Relaxed structures: Pb4SnS3Se2

In Pb4SnS3Se2, every Sn atom was replaced by Mg or Ge. Each began in the structure of Pb4SnS3Se2, and the atoms and the lattice relaxed within its symmetry.

Pb4SnS3Se2 (I4mm), relaxed in LDA (CP2K):
{"group": "I4mm", "cell": {"a": 4.145, "c": 29.33}, "sites": [["Pb", "2a", 0, 0, 0.1998], ["Pb", "2a", 0, 0, 0.3971], ["Pb", "2a", 0, 0, 0.6021], ["Pb", "2a", 0, 0, 0.7984], ["S", "2a", 0, 0, 0.099], ["S", "2a", 0, 0, 0.298], ["S", "2a", 0, 0, 0.7005], ["Se", "2a", 0, 0, 0.5006], ["Se", "2a", 0, 0, 0.9014], ["Sn", "2a", 0, 0, 0.0029]]}

Pb4GeS3Se2 (I4mm), unstable to distortion according to a learned potential, relaxed in PBEsol (our DFT code):
{"group": "I4mm", "cell": {"a": 4.165, "c": 29.65}, "sites": [["Ge", "2a", 0, 0, 0.0064], ["Pb", "2a", 0, 0, 0.2023], ["Pb", "2a", 0, 0, 0.4022], ["Pb", "2a", 0, 0, 0.6006], ["Pb", "2a", 0, 0, 0.8006], ["S", "2a", 0, 0, 0.0905], ["S", "2a", 0, 0, 0.2962], ["S", "2a", 0, 0, 0.6992], ["Se", "2a", 0, 0, 0.5009], ["Se", "2a", 0, 0, 0.9011]]}

Pb4GeS3Se2 (I4mm), unstable to distortion according to a learned potential, relaxed in LDA (CP2K):
{"group": "I4mm", "cell": {"a": 4.104, "c": 29.233}, "sites": [["Ge", "2a", 0, 0, 0.0068], ["Pb", "2a", 0, 0, 0.2026], ["Pb", "2a", 0, 0, 0.4026], ["Pb", "2a", 0, 0, 0.6014], ["Pb", "2a", 0, 0, 0.8007], ["S", "2a", 0, 0, 0.0912], ["S", "2a", 0, 0, 0.296], ["S", "2a", 0, 0, 0.6983], ["Se", "2a", 0, 0, 0.5006], ["Se", "2a", 0, 0, 0.8998]]}

Pb4GeS3Se2 (I4mm), held on the lattice of Pb4SnS3Se2, relaxed in r2SCAN (our DFT code):
{"group": "I4mm", "cell": {"a": 4.263, "c": 30.33}, "sites": [["Ge", "2a", 0, 0, 0.01], ["Pb", "2a", 0, 0, 0.2041], ["Pb", "2a", 0, 0, 0.4049], ["Pb", "2a", 0, 0, 0.6013], ["Pb", "2a", 0, 0, 0.8006], ["S", "2a", 0, 0, 0.0896], ["S", "2a", 0, 0, 0.2946], ["S", "2a", 0, 0, 0.6967], ["Se", "2a", 0, 0, 0.5017], ["Se", "2a", 0, 0, 0.8965]]}

Pb4GeS3Se2 (I4mm), held on the lattice of Pb4SnS3Se2, relaxed in PBEsol (our DFT code):
{"group": "I4mm", "cell": {"a": 4.205, "c": 29.751}, "sites": [["Ge", "2a", 0, 0, 0.0072], ["Pb", "2a", 0, 0, 0.2029], ["Pb", "2a", 0, 0, 0.4026], ["Pb", "2a", 0, 0, 0.6007], ["Pb", "2a", 0, 0, 0.8006], ["S", "2a", 0, 0, 0.0904], ["S", "2a", 0, 0, 0.296], ["S", "2a", 0, 0, 0.6986], ["Se", "2a", 0, 0, 0.501], ["Se", "2a", 0, 0, 0.9]]}
